Relaxed structures: Te2V2O9

Biaxial strain was applied to Te2V2O9 in the (001) plane. Positive strain is tensile. The atoms and the rest of the lattice relaxed, so that the only stress is the imposed one.

Te2V2O9 (Fdd2), relaxed in PBEsol (VASP):
{"group": "Fdd2", "cell": {"a": 6.753, "b": 27.999, "c": 7.051}, "sites": [["O", "8a", 0, 0, 0.5657], ["O", "16b", 0.0036, 0.4024, 0.9931], ["O", "16b", 0.0191, 0.1963, 0.4942], ["O", "16b", 0.0398, 0.393, 0.3782], ["O", "16b", 0.1047, 0.2975, 0.3489], ["Te", "16b", 0.0614, 0.2983, 0.7359], ["V", "16b", 0.0508, 0.34, 0.2009]]}

Te2V2O9 (Fdd2), -1.5% biaxial strain in the (001) plane, relaxed in PBEsol (VASP):
{"group": "Fdd2", "cell": {"a": 6.651, "b": 27.577, "c": 7.126}, "sites": [["O", "8a", 0, 0, 0.4246], ["O", "16b", 0.0036, 0.4024, 0.0057], ["O", "16b", 0.0281, 0.303, 0.005], ["O", "16b", 0.0391, 0.1067, 0.1247], ["O", "16b", 0.1028, 0.2039, 0.1574], ["Te", "16b", 0.0534, 0.2031, 0.7599], ["V", "16b", 0.046, 0.1602, 0.3009]]}

Te2V2O9 (Fdd2), +1.5% biaxial strain in the (001) plane, relaxed in PBEsol (VASP):
{"group": "Fdd2", "cell": {"a": 6.854, "b": 28.417, "c": 7.006}, "sites": [["O", "8a", 0, 0, 0.4416], ["O", "16b", 0.0105, 0.3046, 0.0067], ["O", "16b", 0.0117, 0.0974, 0.5072], ["O", "16b", 0.0415, 0.1075, 0.1195], ["O", "16b", 0.1083, 0.2014, 0.1475], ["Te", "16b", 0.07, 0.2005, 0.7665], ["V", "16b", 0.0566, 0.1597, 0.2978]]}

Te2V2O9 (Fdd2), +3% biaxial strain in the (001) plane, relaxed in PBEsol (VASP):
{"group": "Fdd2", "cell": {"a": 6.955, "b": 28.837, "c": 6.979}, "sites": [["O", "8a", 0, 0, 0.5521], ["O", "16b", 0.0018, 0.1944, 0.4925], ["O", "16b", 0.0204, 0.4029, 0.993], ["O", "16b", 0.0439, 0.392, 0.3824], ["O", "16b", 0.1133, 0.2997, 0.3547], ["Te", "16b", 0.079, 0.3007, 0.7322], ["V", "16b", 0.063, 0.3407, 0.2033]]}

Te2V2O9 (Fdd2), +3% biaxial strain in the (001) plane, other dimensions held, relaxed in PBEsol (VASP):
{"group": "Fdd2", "cell": {"a": 6.955, "b": 28.837, "c": 7.051}, "sites": [["O", "8a", 0, 0, 0.5554], ["O", "16b", 0.0029, 0.194, 0.4923], ["O", "16b", 0.0201, 0.403, 0.9936], ["O", "16b", 0.0437, 0.392, 0.3808], ["O", "16b", 0.1128, 0.2997, 0.3516], ["Te", "16b", 0.0788, 0.3006, 0.7356], ["V", "16b", 0.063, 0.3409, 0.2026]]}
